ScNbGe2 (Amm2)

The starting structure is that of TiSi (Pmm2), with Si replaced by Ge and Ti replaced by equal parts of Sc and Nb in one ordered arrangement.

Method
PBEsol: plane-wave DFT (VASP), gave the structure
PET-OMat-S: machine-learned potential, relaxed for itself

Computing times, on virtual CPUs of a shared server
Method | k-points | One run
PBEsol (VASP) | 5×13×13 | not given
rSCAN (GPAW) | 5×13×13 | 2.7 min on 2 CPUs
PET-OMat-S | n/a | under 1 s on 1 CPU
One run is the wall time to compute the 4-atom cell from scratch, at fixed geometry with those k-points, plus any analysis of its bands, orbitals and charges, which differs between methods.

A machine-learned potential finds that this structure, once disturbed, distorts and gains at least 155 meV per atom. The density of states is a broadened average over interpolated bands, and can be 20% or more from the value at the Fermi level itself. The Fermi velocity is from interpolated bands, which at times puts it 10 to 20% too low.

Structure
The crystal is orthorhombic, Amm2 (No. 38), with a = 7.691 Å, b = 3.746 Å, c = 4.835 Å. Its sites are Sc 2a (0, 0, 0.077); Ge 4c (0.257, 0, 0.562); Nb 2b (1/2, 0, 0.002).

Properties
Formation energy (eV/atom): PBEsol gives −0.459, PET-OMat-S gives −0.407
Volume per atom (Å³): PBEsol gives 17.41, PET-OMat-S gives 18.22
Bulk modulus (GPa): PET-OMat-S gives 109
Density of states at E_F (states/eV per atom): PBEsol gives 0.58
Mean Fermi velocity (10⁵ m/s): PBEsol gives 3.6

It has no band gap in PBEsol, and the states at the Fermi level are mainly Sc d and Nb d.

Stability
At 0 K, PET-OMat-S finds it unstable, with imaginary vibration in a supercell of 64 atoms (down to 62i cm⁻¹).